Relaxed structures: InN

The crystal structure of InN was changed from wurtzite to zinc blende, WC type or NiAs type. The composition was held, and the atoms and the lattice relaxed within each structure's symmetry.

InN (P-6m2), unstable to distortion according to a learned potential, relaxed in PBEsol (VASP):
{"group": "P-6m2", "cell": {"a": 3.216, "c": 2.913}, "sites": [["In", "1a", 0, 0, 0], ["N", "1d", "1/3", "2/3", 0.5]]}

InN (P63/mmc), relaxed in PBEsol (VASP):
{"group": "P6_3/mmc", "cell": {"a": 3.255, "c": 5.641}, "sites": [["In", "2a", 0, 0, 0], ["N", "2c", "1/3", "2/3", 0.25]]}
